Computed properties of HfTiV2S8 (Cmm2)

This crystal was modelled from HfTiV2O8 (Cmm2; itself made from VO2 by substitution) by replacing O by S.

Method
Structure relaxed by PBE in the program VASP. Relaxed separately: r2SCAN (VASP).

Computing times, on virtual CPUs of a shared server
Method | k-points | One run
PBE (VASP) | 6×6×5 | 1.9 min on 16 CPUs
r2SCAN (VASP) | 6×6×5 | 5.4 min on 16 CPUs
One run is the wall time to compute the 12-atom cell from scratch, at fixed geometry with those k-points, plus any analysis of its bands, orbitals and charges, which differs between methods.

A machine-learned potential finds that this structure, once disturbed, distorts and gains at least 13 meV per atom. The density of states is a broadened average over interpolated bands, and can be 20% or more from the value at the Fermi level itself. The formation energy's elemental references include the S8 molecule. Bulk HfTiV2S8 was computed with parallel spins. At its relaxed geometry under PBE, one antiparallel start ends about 55 meV per magnetic atom higher, and no other order was tried.

Structure
The crystal is orthorhombic (Cmm2). Its primitive cell in POSCAR format:
HfTiV2S8
1.0
4.1374 -4.1444 0
4.1374 4.1444 0
0 0 6.865
S Ti V Hf
8 1 2 1
Direct
0.7045 0.2955 0.0144
0.2955 0.7045 0.0144
0.7986 0.7986 0.2465
0.2014 0.2014 0.2465
0.7017 0.2983 0.4823
0.2983 0.7017 0.4823
0.809 0.809 0.7571
0.191 0.191 0.7571
0 0 0.4901
0 0 0.0151
0.5 0.5 0.2443
0.5 0.5 0.7499

Properties
Property | Method and value
Formation energy (eV/atom) | PBE gives −0.985
Spin moment per atom (μB) | PBE gives 0.16, r2SCAN gives 0.17
Volume per atom (Å³) | PBE gives 19.62, r2SCAN gives 19.59
Density of states within 0.4 eV of E_F (states/eV per atom) | PBE gives 0.49, r2SCAN gives 0.41

It has no band gap in PBE, and the states at the Fermi level are mainly V d and S p.